Relaxed structures: LuInScAlO6

One point defect at a time was put into LuInScAlO6: In-on-Al antisite; Al-on-Sc antisite. The perfect cell has 40 atoms. Its lattice was held, and the atoms relaxed.

LuInScAlO6 (R3), relaxed in r2SCAN (VASP):
{"group": "R3", "cell": {"a": 5.35, "c": 13.958}, "sites": [["Al", "3a", 0, 0, 0.3504], ["In", "3a", 0, 0, 0.8563], ["Lu", "3a", 0, 0, 0.6385], ["O", "9b", 0.0048, 0.6365, 0.0829], ["O", "9b", 0.0688, 0.3819, 0.9221], ["Sc", "3a", 0, 0, 0.1398]]}

A neutral In-on-Al antisite in LuInScAlO6 (R3), 40-atom cell, relaxed in r2SCAN (VASP):
{"group": "R3", "cell": {"a": 10.7, "c": 13.958}, "sites": [["Al", "9b", 0.1668, 0.8324, 0.9819], ["In", "3a", 0, 0, 0.1435], ["In", "3a", 0, 0, 0.643], ["In", "9b", 0.1671, 0.335, 0.4761], ["Lu", "3a", 0, 0, 0.3597], ["Lu", "9b", 0.1691, 0.3409, 0.6951], ["O", "9b", 0.0002, 0.8553, 0.7532], ["O", "9b", 0.0014, 0.6804, 0.9197], ["O", "9b", 0.0051, 0.1836, 0.918], ["O", "9b", 0.0155, 0.1852, 0.5809], ["O", "9b", 0.0357, 0.3452, 0.0754], ["O", "9b", 0.0371, 0.8468, 0.077], ["O", "9b", 0.1588, 0.6911, 0.0796], ["O", "9b", 0.1693, 0.0215, 0.2483], ["Sc", "3a", 0, 0, 0.8636], ["Sc", "9b", 0.0058, 0.5034, 0.8582]]}

A neutral In-on-Al antisite in LuInScAlO6 (R3), 40-atom cell, relaxed in PBEsol (VASP):
{"group": "R3", "cell": {"a": 10.681, "c": 13.926}, "sites": [["Al", "9b", 0.1667, 0.8324, 0.9816], ["In", "3a", 0, 0, 0.1429], ["In", "3a", 0, 0, 0.6422], ["In", "9b", 0.1672, 0.3352, 0.4755], ["Lu", "3a", 0, 0, 0.3595], ["Lu", "9b", 0.1689, 0.3406, 0.6949], ["O", "9b", 0.0006, 0.6793, 0.9196], ["O", "9b", 0.0015, 0.8563, 0.7534], ["O", "9b", 0.0044, 0.1825, 0.9181], ["O", "9b", 0.0149, 0.186, 0.581], ["O", "9b", 0.0352, 0.344, 0.0759], ["O", "9b", 0.0364, 0.8454, 0.0772], ["O", "9b", 0.1599, 0.6916, 0.0799], ["O", "9b", 0.1686, 0.0202, 0.2483], ["Sc", "3a", 0, 0, 0.8637], ["Sc", "9b", 0.006, 0.5037, 0.8584]]}

A neutral Al-on-Sc antisite in LuInScAlO6 (R3), 40-atom cell, relaxed in r2SCAN (VASP):
{"group": "R3", "cell": {"a": 10.7, "c": 13.958}, "sites": [["Al", "3a", 0, 0, 0.6519], ["Al", "3a", 0, 0, 0.852], ["Al", "9b", 0.0041, 0.5037, 0.6478], ["In", "3a", 0, 0, 0.1415], ["In", "9b", 0.1689, 0.3379, 0.4775], ["Lu", "3a", 0, 0, 0.3598], ["Lu", "9b", 0.1673, 0.8326, 0.6947], ["O", "9b", 0.0003, 0.6808, 0.9186], ["O", "9b", 0.0022, 0.1682, 0.915], ["O", "9b", 0.0147, 0.1653, 0.586], ["O", "9b", 0.0346, 0.344, 0.0759], ["O", "9b", 0.0352, 0.8425, 0.0787], ["O", "9b", 0.1349, 0.132, 0.7513], ["O", "9b", 0.1557, 0.6885, 0.0784], ["O", "9b", 0.1729, 0.0208, 0.2485], ["Sc", "9b", 0.1671, 0.3344, 0.1926]]}

A neutral Al-on-Sc antisite in LuInScAlO6 (R3), 40-atom cell, relaxed in PBEsol (VASP):
{"group": "R3", "cell": {"a": 10.681, "c": 13.926}, "sites": [["Al", "3a", 0, 0, 0.6513], ["Al", "3a", 0, 0, 0.8525], ["Al", "9b", 0.0039, 0.5034, 0.6476], ["In", "3a", 0, 0, 0.1411], ["In", "9b", 0.1687, 0.3375, 0.4771], ["Lu", "3a", 0, 0, 0.3595], ["Lu", "9b", 0.1672, 0.8325, 0.6945], ["O", "9b", 0.0015, 0.1679, 0.9154], ["O", "9b", 0.0133, 0.667, 0.5852], ["O", "9b", 0.0142, 0.1659, 0.5858], ["O", "9b", 0.034, 0.3428, 0.0762], ["O", "9b", 0.0345, 0.8412, 0.079], ["O", "9b", 0.1348, 0.1328, 0.7513], ["O", "9b", 0.157, 0.6895, 0.0785], ["O", "9b", 0.172, 0.0193, 0.2485], ["Sc", "9b", 0.167, 0.3343, 0.1928]]}
